Relaxed structures: SrCuSeF

A uniaxial stress strained SrCuSeF along [110]. Positive strain is tensile. The atoms and the rest of the lattice relaxed, so that the only stress is the imposed one.

SrCuSeF (P4/nmm), relaxed in AM05 (Quantum ESPRESSO):
{"group": "P4/nmm", "origin": 2, "cell": {"a": 4.024, "c": 8.744}, "sites": [["Cu", "2a", 0.25, 0.75, 0], ["F", "2b", 0.25, 0.75, 0.5], ["Se", "2c", 0.25, 0.25, 0.1673], ["Sr", "2c", 0.25, 0.25, 0.6634]]}

SrCuSeF (P4/nmm), relaxed in HISS (our DFT code):
{"group": "P4/nmm", "origin": 2, "cell": {"a": 4.06, "c": 8.889}, "sites": [["Cu", "2a", 0.25, 0.75, 0], ["F", "2b", 0.25, 0.75, 0.5], ["Se", "2c", 0.25, 0.25, 0.1691], ["Sr", "2c", 0.25, 0.25, 0.6589]]}

SrCuSeF (P4/nmm), relaxed in WC (SIESTA):
{"group": "P4/nmm", "origin": 2, "cell": {"a": 4.05, "c": 8.74}, "sites": [["Cu", "2a", 0.25, 0.75, 0], ["F", "2b", 0.25, 0.75, 0.5], ["Se", "2c", 0.25, 0.25, 0.1735], ["Sr", "2c", 0.25, 0.25, 0.662]]}

SrCuSeF (P4/nmm), -2% uniaxial strain along [110], relaxed in HSE06 (our DFT code):
{"group": "Cmme", "cell": {"a": 5.64, "b": 5.8, "c": 8.959}, "sites": [["Cu", "4a", 0.25, 0, 0], ["F", "4b", 0.25, 0, 0.5], ["Se", "4g", 0, 0.25, 0.1692], ["Sr", "4g", 0, 0.25, 0.6597]]}

SrCuSeF (P4/nmm), -2% uniaxial strain along [110], relaxed in PBEsol (our DFT code):
{"group": "Cmme", "cell": {"a": 5.564, "b": 5.721, "c": 8.782}, "sites": [["Cu", "4a", 0.25, 0, 0], ["F", "4b", 0.25, 0, 0.5], ["Se", "4g", 0, 0.25, 0.1686], ["Sr", "4g", 0, 0.25, 0.6625]]}

SrCuSeF (P4/nmm), -2% uniaxial strain along [110], relaxed in r2SCAN (our DFT code):
{"group": "Cmme", "cell": {"a": 5.613, "b": 5.774, "c": 8.908}, "sites": [["Cu", "4a", 0.25, 0, 0], ["F", "4b", 0.25, 0, 0.5], ["Se", "4g", 0, 0.25, 0.1683], ["Sr", "4g", 0, 0.25, 0.6608]]}

SrCuSeF (P4/nmm), -2% uniaxial strain along [110], relaxed in HISS (our DFT code):
{"group": "Cmme", "cell": {"a": 5.627, "b": 5.786, "c": 8.952}, "sites": [["Cu", "4a", 0.25, 0, 0], ["F", "4b", 0.25, 0, 0.5], ["Se", "4g", 0, 0.25, 0.1691], ["Sr", "4g", 0, 0.25, 0.659]]}

SrCuSeF (P4/nmm), -1% uniaxial strain along [110], relaxed in HSE06 (our DFT code):
{"group": "Cmme", "cell": {"a": 5.698, "b": 5.777, "c": 8.927}, "sites": [["Cu", "4a", 0.25, 0, 0], ["F", "4b", 0.25, 0, 0.5], ["Se", "4g", 0, 0.25, 0.1692], ["Sr", "4g", 0, 0.25, 0.6597]]}

SrCuSeF (P4/nmm), -1% uniaxial strain along [110], relaxed in PBEsol (our DFT code):
{"group": "Cmme", "cell": {"a": 5.62, "b": 5.699, "c": 8.748}, "sites": [["Cu", "4a", 0.25, 0, 0], ["F", "4b", 0.25, 0, 0.5], ["Se", "4g", 0, 0.25, 0.1686], ["Sr", "4g", 0, 0.25, 0.6625]]}

SrCuSeF (P4/nmm), -1% uniaxial strain along [110], relaxed in r2SCAN (our DFT code):
{"group": "Cmme", "cell": {"a": 5.67, "b": 5.751, "c": 8.875}, "sites": [["Cu", "4a", 0.25, 0, 0], ["F", "4b", 0.25, 0, 0.5], ["Se", "4g", 0, 0.25, 0.1683], ["Sr", "4g", 0, 0.25, 0.6609]]}

SrCuSeF (P4/nmm), -1% uniaxial strain along [110], relaxed in HISS (our DFT code):
{"group": "Cmme", "cell": {"a": 5.684, "b": 5.763, "c": 8.92}, "sites": [["Cu", "4a", 0.25, 0, 0], ["F", "4b", 0.25, 0, 0.5], ["Se", "4g", 0, 0.25, 0.1691], ["Sr", "4g", 0, 0.25, 0.659]]}

SrCuSeF (P4/nmm), +1% uniaxial strain along [110], relaxed in HSE06 (our DFT code):
{"group": "Cmme", "cell": {"a": 5.734, "b": 5.813, "c": 8.866}, "sites": [["Cu", "4a", 0.25, 0, 0], ["F", "4b", 0.25, 0, 0.5], ["Se", "4g", 0, 0.25, 0.8309], ["Sr", "4g", 0, 0.25, 0.3405]]}

SrCuSeF (P4/nmm), +1% uniaxial strain along [110], relaxed in PBEsol (our DFT code):
{"group": "Cmme", "cell": {"a": 5.657, "b": 5.734, "c": 8.684}, "sites": [["Cu", "4a", 0.25, 0, 0], ["F", "4b", 0.25, 0, 0.5], ["Se", "4g", 0, 0.25, 0.8315], ["Sr", "4g", 0, 0.25, 0.3375]]}

SrCuSeF (P4/nmm), +1% uniaxial strain along [110], relaxed in r2SCAN (our DFT code):
{"group": "Cmme", "cell": {"a": 5.706, "b": 5.785, "c": 8.813}, "sites": [["Cu", "4a", 0.25, 0, 0], ["F", "4b", 0.25, 0, 0.5], ["Se", "4g", 0, 0.25, 0.8318], ["Sr", "4g", 0, 0.25, 0.3392]]}

SrCuSeF (P4/nmm), +1% uniaxial strain along [110], relaxed in HISS (our DFT code):
{"group": "Cmme", "cell": {"a": 5.721, "b": 5.799, "c": 8.859}, "sites": [["Cu", "4a", 0.25, 0, 0], ["F", "4b", 0.25, 0, 0.5], ["Se", "4g", 0, 0.25, 0.831], ["Sr", "4g", 0, 0.25, 0.3412]]}

SrCuSeF (P4/nmm), +2% uniaxial strain along [110], relaxed in HSE06 (our DFT code):
{"group": "Cmme", "cell": {"a": 5.714, "b": 5.87, "c": 8.837}, "sites": [["Cu", "4a", 0.25, 0, 0], ["F", "4b", 0.25, 0, 0.5], ["Se", "4g", 0, 0.25, 0.8311], ["Sr", "4g", 0, 0.25, 0.3406]]}

SrCuSeF (P4/nmm), +2% uniaxial strain along [110], relaxed in PBEsol (our DFT code):
{"group": "Cmme", "cell": {"a": 5.637, "b": 5.791, "c": 8.653}, "sites": [["Cu", "4a", 0.25, 0, 0], ["F", "4b", 0.25, 0, 0.5], ["Se", "4g", 0, 0.25, 0.8317], ["Sr", "4g", 0, 0.25, 0.3376]]}

SrCuSeF (P4/nmm), +2% uniaxial strain along [110], relaxed in r2SCAN (our DFT code):
{"group": "Cmme", "cell": {"a": 5.685, "b": 5.842, "c": 8.783}, "sites": [["Cu", "4a", 0.25, 0, 0], ["F", "4b", 0.25, 0, 0.5], ["Se", "4g", 0, 0.25, 0.832], ["Sr", "4g", 0, 0.25, 0.3393]]}

SrCuSeF (P4/nmm), +2% uniaxial strain along [110], relaxed in AM05 (Quantum ESPRESSO):
{"group": "Cmme", "cell": {"a": 5.65, "b": 5.805, "c": 8.683}, "sites": [["Cu", "4a", 0.25, 0, 0], ["F", "4b", 0.25, 0, 0.5], ["Se", "4g", 0, 0.25, 0.833], ["Sr", "4g", 0, 0.25, 0.3368]]}

SrCuSeF (P4/nmm), +2% uniaxial strain along [110], relaxed in HISS (our DFT code):
{"group": "Cmme", "cell": {"a": 5.7, "b": 5.856, "c": 8.829}, "sites": [["Cu", "4a", 0.25, 0, 0], ["F", "4b", 0.25, 0, 0.5], ["Se", "4g", 0, 0.25, 0.8312], ["Sr", "4g", 0, 0.25, 0.3413]]}

SrCuSeF (P4/nmm), +2% uniaxial strain along [110], relaxed in WC (SIESTA):
{"group": "Cmme", "cell": {"a": 5.69, "b": 5.842, "c": 8.674}, "sites": [["Cu", "4a", 0.25, 0, 0], ["F", "4b", 0.25, 0, 0.5], ["Se", "4g", 0, 0.25, 0.8268], ["Sr", "4g", 0, 0.25, 0.3382]]}

SrCuSeF (P4/nmm), +2% uniaxial strain along [110], other dimensions held, relaxed in HSE06 (our DFT code):
{"group": "Cmme", "cell": {"a": 5.755, "b": 5.87, "c": 8.896}, "sites": [["Cu", "4a", 0.25, 0, 0], ["F", "4b", 0.25, 0, 0.5], ["Se", "4g", 0, 0.25, 0.8318], ["Sr", "4g", 0, 0.25, 0.3411]]}

SrCuSeF (P4/nmm), +2% uniaxial strain along [110], other dimensions held, relaxed in PBEsol (our DFT code):
{"group": "Cmme", "cell": {"a": 5.677, "b": 5.791, "c": 8.716}, "sites": [["Cu", "4a", 0.25, 0, 0], ["F", "4b", 0.25, 0, 0.5], ["Se", "4g", 0, 0.25, 0.8326], ["Sr", "4g", 0, 0.25, 0.3382]]}

SrCuSeF (P4/nmm), +2% uniaxial strain along [110], other dimensions held, relaxed in r2SCAN (our DFT code):
{"group": "Cmme", "cell": {"a": 5.728, "b": 5.842, "c": 8.844}, "sites": [["Cu", "4a", 0.25, 0, 0], ["F", "4b", 0.25, 0, 0.5], ["Se", "4g", 0, 0.25, 0.8328], ["Sr", "4g", 0, 0.25, 0.3399]]}

SrCuSeF (P4/nmm), +2% uniaxial strain along [110], other dimensions held, relaxed in HISS (our DFT code):
{"group": "Cmme", "cell": {"a": 5.742, "b": 5.856, "c": 8.888}, "sites": [["Cu", "4a", 0.25, 0, 0], ["F", "4b", 0.25, 0, 0.5], ["Se", "4g", 0, 0.25, 0.8319], ["Sr", "4g", 0, 0.25, 0.3419]]}
